Orthorhombic MgBe3C4N8 from first principles

MgBe3C4N8 was modelled from BeCN2 (I-4m2) by replacing 25% of the Be by Mg in an ordered pattern.

Method
PBEsol: plane-wave DFT (VASP), gave the structure
HSE06: hybrid DFT (VASP), at the PBEsol geometry
PET-OMat-S: machine-learned potential, relaxed for itself
r2SCAN: meta-GGA DFT (VASP), relaxed for itself

Computing times, on virtual CPUs of a shared AMD EPYC server
Method | k-points | One run
PBEsol (VASP) | 6×6×6 | 3.9 min on 1 CPU
r2SCAN (VASP) | 6×6×6 | 2.9 min on 4 CPUs
HSE06 (VASP) | 4×4×4 | 9.2 min on 16 CPUs
PET-OMat-S | n/a | under 1 s on 1 CPU
One run is the wall time to compute the 16-atom cell from scratch, at fixed geometry with those k-points, plus any analysis of its bands, orbitals and charges, which differs between methods.

The formation energy's elemental references include diamond-cubic C.

Structure
Orthorhombic, I222 (No. 23), with a = 4.337 Å, b = 8.725 Å, c = 8.768 Å
Mg 2a (0, 0, 0)
Be 4h (0, 0.233, 1/2), 2d (0, 1/2, 0)
C 8k (0.222, 0.365, 0.241)
N 8k (0.243, 0.380, 0.102), 8k (0.208, 0.353, 0.380)

Mg has 4 N at 2.08 Å; Be has 4 N at 1.73 to 1.74 Å.

Properties
Band gap (eV): PBEsol gives 3.75, HSE06 gives 5.14, r2SCAN gives 4.35
Formation energy (eV/atom): PBEsol gives −0.547, PET-OMat-S gives −0.564, r2SCAN gives −0.633
Volume per atom (Å³): PBEsol gives 10.37, PET-OMat-S gives 10.59, r2SCAN gives 10.41
Bulk modulus (GPa): PET-OMat-S gives 103
Harmonic-mean electron mass (m_e): PBEsol gives 0.684, r2SCAN gives 0.682

In PBEsol the gap is indirect; the valence edge is mainly N p; the conduction edge is mainly C p and N p.

Stability
At 0 K, PET-OMat-S finds no imaginary vibration in a supercell of 32 atoms. Its PBEsol energy of mixing from BeCN2 and MgCN2 in the I-4m2 structure is −6 meV/atom.